Relaxed structures: LaYRuPd

In LaYRuPd, one Ru atom in 8 was replaced by Co or Ag. All runs used one cell of 32 atoms, in which the atoms and the lattice relaxed.

LaYRuPd (F-43m), relaxed in PBEsol:
{"group": "F-43m", "cell": {"a": 6.967}, "sites": [["La", "4a", 0, 0, 0], ["Pd", "4c", 0.25, 0.25, 0.25], ["Ru", "4d", 0.25, 0.25, 0.75], ["Y", "4b", 0, 0, 0.5]]}

LaYRuPd (F-43m), relaxed in r2SCAN+rVV10:
{"group": "F-43m", "cell": {"a": 7.018}, "sites": [["La", "4a", 0, 0, 0], ["Pd", "4c", 0.25, 0.25, 0.25], ["Ru", "4d", 0.25, 0.25, 0.75], ["Y", "4b", 0, 0, 0.5]]}

LaYRuPd (F-43m), relaxed in HSE06:
{"group": "F-43m", "cell": {"a": 7.049}, "sites": [["La", "4a", 0, 0, 0], ["Pd", "4c", 0.25, 0.25, 0.25], ["Ru", "4d", 0.25, 0.25, 0.75], ["Y", "4b", 0, 0, 0.5]]}

LaYRuPd (F-43m), relaxed in HISS:
{"group": "F-43m", "cell": {"a": 7.058}, "sites": [["La", "4a", 0, 0, 0], ["Pd", "4c", 0.25, 0.25, 0.25], ["Ru", "4d", 0.25, 0.25, 0.75], ["Y", "4b", 0, 0, 0.5]]}

Co substituting for Ru in LaYRuPd (F-43m), 1 in 8, relaxed in r2SCAN:
{"group": "F-43m", "cell": {"a": 14.096}, "sites": [["Co", "4d", 0.25, 0.25, 0.75], ["La", "16e", 0.1249, 0.1249, 0.1249], ["La", "16e", 0.125, 0.125, 0.625], ["Pd", "4a", 0, 0, 0], ["Pd", "4b", 0, 0, 0.5], ["Pd", "24g", 0.0001, 0.25, 0.75], ["Ru", "4c", 0.25, 0.25, 0.25], ["Ru", "24f", 0, 0, 0.2501], ["Y", "16e", 0.1249, 0.1249, 0.3751], ["Y", "16e", 0.1253, 0.1253, 0.8747]]}

Co substituting for Ru in LaYRuPd (F-43m), 1 in 8, relaxed in PBEsol:
{"group": "F-43m", "cell": {"a": 13.925}, "sites": [["Co", "4d", 0.25, 0.25, 0.75], ["La", "16e", 0.1249, 0.1249, 0.1249], ["La", "16e", 0.1253, 0.1253, 0.6253], ["Pd", "4a", 0, 0, 0], ["Pd", "4b", 0, 0, 0.5], ["Pd", "24g", 0.0006, 0.25, 0.25], ["Ru", "4c", 0.25, 0.25, 0.25], ["Ru", "24f", 0, 0, 0.2502], ["Y", "16e", 0.1248, 0.1248, 0.3752], ["Y", "16e", 0.1255, 0.1255, 0.8745]]}

Co substituting for Ru in LaYRuPd (F-43m), 1 in 8, relaxed in r2SCAN+rVV10:
{"group": "F-43m", "cell": {"a": 14.027}, "sites": [["Co", "4d", 0.25, 0.25, 0.75], ["La", "16e", 0.1248, 0.1248, 0.1248], ["La", "16e", 0.125, 0.125, 0.625], ["Pd", "4a", 0, 0, 0], ["Pd", "4b", 0, 0, 0.5], ["Pd", "24g", 0.0001, 0.25, 0.25], ["Ru", "4c", 0.25, 0.25, 0.25], ["Ru", "24f", 0, 0, 0.2501], ["Y", "16e", 0.1249, 0.1249, 0.3751], ["Y", "16e", 0.1254, 0.1254, 0.8746]]}

Co substituting for Ru in LaYRuPd (F-43m), 1 in 8, relaxed in HSE06:
{"group": "F-43m", "cell": {"a": 14.095}, "sites": [["Co", "4d", 0.25, 0.25, 0.75], ["La", "16e", 0.1246, 0.1246, 0.6246], ["La", "16e", 0.1249, 0.1249, 0.1249], ["Pd", "4a", 0, 0, 0], ["Pd", "4b", 0, 0, 0.5], ["Pd", "24g", 0.0003, 0.25, 0.75], ["Ru", "4c", 0.25, 0.25, 0.25], ["Ru", "24f", 0, 0, 0.2499], ["Y", "16e", 0.1251, 0.1251, 0.3749], ["Y", "16e", 0.1252, 0.1252, 0.8748]]}

Co substituting for Ru in LaYRuPd (F-43m), 1 in 8, relaxed in HISS:
{"group": "F-43m", "cell": {"a": 14.115}, "sites": [["Co", "4d", 0.25, 0.25, 0.75], ["La", "16e", 0.1248, 0.1248, 0.6248], ["La", "16e", 0.1251, 0.1251, 0.1251], ["Pd", "4a", 0, 0, 0], ["Pd", "4b", 0, 0, 0.5], ["Pd", "24g", 0.0001, 0.25, 0.75], ["Ru", "4c", 0.25, 0.25, 0.25], ["Ru", "24f", 0, 0, 0.2497], ["Y", "16e", 0.1249, 0.1249, 0.3751], ["Y", "16e", 0.1249, 0.1249, 0.8751]]}

Ag substituting for Ru in LaYRuPd (F-43m), 1 in 8, relaxed in r2SCAN:
{"group": "F-43m", "cell": {"a": 14.171}, "sites": [["Ag", "4d", 0.25, 0.25, 0.75], ["La", "16e", 0.1211, 0.1211, 0.6211], ["La", "16e", 0.1262, 0.1262, 0.1262], ["Pd", "4a", 0, 0, 0], ["Pd", "4b", 0, 0, 0.5], ["Pd", "24g", 0.0024, 0.25, 0.75], ["Ru", "4c", 0.25, 0.25, 0.25], ["Ru", "24f", 0, 0, 0.2499], ["Y", "16e", 0.1214, 0.1214, 0.8786], ["Y", "16e", 0.1259, 0.1259, 0.3741]]}

Ag substituting for Ru in LaYRuPd (F-43m), 1 in 8, relaxed in PBEsol:
{"group": "F-43m", "cell": {"a": 13.997}, "sites": [["Ag", "4d", 0.25, 0.25, 0.75], ["La", "16e", 0.1211, 0.1211, 0.6211], ["La", "16e", 0.1259, 0.1259, 0.1259], ["Pd", "4a", 0, 0, 0], ["Pd", "4b", 0, 0, 0.5], ["Pd", "24g", 0.0027, 0.25, 0.75], ["Ru", "4c", 0.25, 0.25, 0.25], ["Ru", "24f", 0, 0, 0.25], ["Y", "16e", 0.1219, 0.1219, 0.8781], ["Y", "16e", 0.126, 0.126, 0.374]]}

Ag substituting for Ru in LaYRuPd (F-43m), 1 in 8, relaxed in r2SCAN+rVV10:
{"group": "F-43m", "cell": {"a": 14.1}, "sites": [["Ag", "4d", 0.25, 0.25, 0.75], ["La", "16e", 0.1212, 0.1212, 0.6212], ["La", "16e", 0.1261, 0.1261, 0.1261], ["Pd", "4a", 0, 0, 0], ["Pd", "4b", 0, 0, 0.5], ["Pd", "24g", 0.0024, 0.25, 0.75], ["Ru", "4c", 0.25, 0.25, 0.25], ["Ru", "24f", 0, 0, 0.2499], ["Y", "16e", 0.1216, 0.1216, 0.8784], ["Y", "16e", 0.1259, 0.1259, 0.3741]]}

Ag substituting for Ru in LaYRuPd (F-43m), 1 in 8, relaxed in HSE06:
{"group": "F-43m", "cell": {"a": 14.177}, "sites": [["Ag", "4d", 0.25, 0.25, 0.75], ["La", "16e", 0.1212, 0.1212, 0.6212], ["La", "16e", 0.1265, 0.1265, 0.1265], ["Pd", "4a", 0, 0, 0], ["Pd", "4b", 0, 0, 0.5], ["Pd", "24g", 0.0015, 0.25, 0.75], ["Ru", "4c", 0.25, 0.25, 0.25], ["Ru", "24f", 0, 0, 0.2495], ["Y", "16e", 0.1206, 0.1206, 0.8794], ["Y", "16e", 0.1257, 0.1257, 0.3743]]}

Ag substituting for Ru in LaYRuPd (F-43m), 1 in 8, relaxed in HISS:
{"group": "F-43m", "cell": {"a": 14.202}, "sites": [["Ag", "4d", 0.25, 0.25, 0.75], ["La", "16e", 0.1214, 0.1214, 0.6214], ["La", "16e", 0.1266, 0.1266, 0.1266], ["Pd", "4a", 0, 0, 0], ["Pd", "4b", 0, 0, 0.5], ["Pd", "24g", 0.0007, 0.25, 0.75], ["Ru", "4c", 0.25, 0.25, 0.25], ["Ru", "24f", 0, 0, 0.2495], ["Y", "16e", 0.1202, 0.1202, 0.8798], ["Y", "16e", 0.1256, 0.1256, 0.3744]]}
